Computed properties of CsRbMg4Hg4As6 (Fmmm)

CsRbMg4Hg4As6 was modelled from CsMg2Cd2As3 (Pmmm) by replacing Cd by Hg, then replacing 50% of the Cs by Rb in an ordered pattern.

Method
HSE06: hybrid DFT (VASP), gave the structure
r2SCAN: meta-GGA DFT (VASP), relaxed for itself
PET-MAD-S 1.6: machine-learned potential, relaxed for itself

Computing times, on virtual CPUs of a shared AMD EPYC server
Method | k-points | One run
HSE06 (VASP) | 3×3×3 | 9.9 min on 16 CPUs
r2SCAN (VASP) | 4×4×4 | 4.8 min on 2 CPUs
LAK (VASP) | 4×4×4 | 16 min on 1 CPU
r2SCANh (VASP) | 2×2×2 | 4.5 min on 4 CPUs
PET-MAD-S 1.6 | n/a | under 1 s on 1 CPU
One run is the wall time to compute the 16-atom cell from scratch, at fixed geometry with those k-points, plus any analysis of its bands, orbitals and charges, which differs between methods. Semilocal runs correct the energies, forces and stresses of HSE06 (VASP) for a coarse k-mesh, and a single run's time leaves them out.

Spin-orbit coupling is left out of the properties listed below, though the crystal holds Hg. The HSE06 k-mesh is coarse, which can put its gap about 0.05 eV off.

Structure
The crystal is orthorhombic, Fmmm (No. 69), with a = 8.911 Å, b = 8.975 Å, c = 21.746 Å. Its sites are Mg 16n (0.250, 0, 0.1711); As 8i (0, 0, 0.2497), 16j (1/4, 1/4, 0.1014); Hg 16m (0, 0.250, 0.1668); Rb 4a (0, 0, 0); Cs 4b (0, 0, 1/2).

Properties
Property | HSE06 | r2SCAN | PET-MAD-S 1.6
Band gap (eV) | 0.56 | 0.30 | n/a
Formation energy (eV/atom) | −0.445 | −0.458 | −0.459
Volume per atom (Å³) | 27.18 | 26.97 | 26.94
Bulk modulus (GPa) | n/a | n/a | 29
Harmonic-mean electron mass (m_e) | n/a | 0.059 | n/a

In HSE06 the valence edge is mainly As p; the conduction edge is mainly Hg s and As p. SG4 typically makes a semiconductor's gap 1.2 eV too narrow. SG4 in the program VASP disagrees on the band gap, giving 0.00 eV. PBEsol in the program VASP disagrees on the band gap, giving 0.00 eV.

Stability
At 0 K, PET-MAD-S 1.6 finds a vibration that is very soft or unstable.